In3GaBi4S4 (P1)

This crystal was derived from InBiS (C2/m) by replacing 25% of the In by Ga in an ordered pattern.

We optimised the atoms and lattice with plane-wave r2SCAN+D3(BJ) in our DFT code. For comparison we relaxed it with the hybrid HSE06+D3(BJ) (our DFT code) and rVV10 (our DFT code).

Computing times, on virtual CPUs of a shared AMD EPYC server
Method | k-points | One run
r2SCAN+D3(BJ) (our DFT code) | 6×5×5 | 3.8 min on 2 CPUs
rVV10 (our DFT code) | 6×5×5 | 2.4 min on 2 CPUs
HSE06+D3(BJ) (our DFT code) | 3×2×2 | 2.3 min on 1 CPU
One run is the wall time to compute the 12-atom cell from scratch, at fixed geometry with those k-points, plus any analysis of its bands, orbitals and charges, which differs between methods. Semilocal runs correct the energies, forces and stresses of HSE06+D3(BJ) (our DFT code) for a coarse k-mesh, and a single run's time leaves them out.

Spin-orbit coupling is left out of the properties listed below, though the crystal holds Bi. The formation energy's elemental references include the S8 molecule. HSE06+D3(BJ) (our DFT code): In tests on layered crystals, this functional made a layer's own lattice about 1% too small, and put the layers about 3% too close. The HSE06+D3(BJ) k-mesh is coarse, which can put its gap about 0.05 eV off.

Triclinic, P1 (No. 1), with a = 6.480 Å, b = 7.966 Å, c = 8.064 Å, α = 104.7°, β = 108.1°, γ = 106.2°
S (0.640, 0.875, 0.129), (0.645, 0.876, 0.630), (0.338, 0.109, 0.876), (0.334, 0.107, 0.346)
Ga (0.272, 0.907, 0.044)
In (0.238, 0.900, 0.536), (0.754, 0.099, 0.962), (3/4, 0.099, 0.463)
Bi (0.885, 0.580, 0.866), (0.848, 0.549, 0.350), (0.147, 0.450, 0.151), (0.148, 0.448, 0.647)

At 0 K, r2SCAN+D3(BJ) finds no imaginary vibration at the zone centre.

Property | r2SCAN+D3(BJ) | HSE06+D3(BJ) | rVV10
Band gap (eV) | 0.74 | 0.79 | 0.18
Formation energy (eV/atom) | −0.469 | −0.436 | −0.374
Volume per atom (Å³) | 29.38 | 26.92 | 30.00
Harmonic-mean electron mass (m_e) | 0.158 | 0.144 | n/a
Harmonic-mean hole mass (m_e) | 0.23 | 0.23 | n/a

In r2SCAN+D3(BJ) the gap is direct in this ordered cell; the valence edge is mainly Bi p. BEEF-vdW in the program VASP disagrees on the volume per atom, giving 32.87 Å³.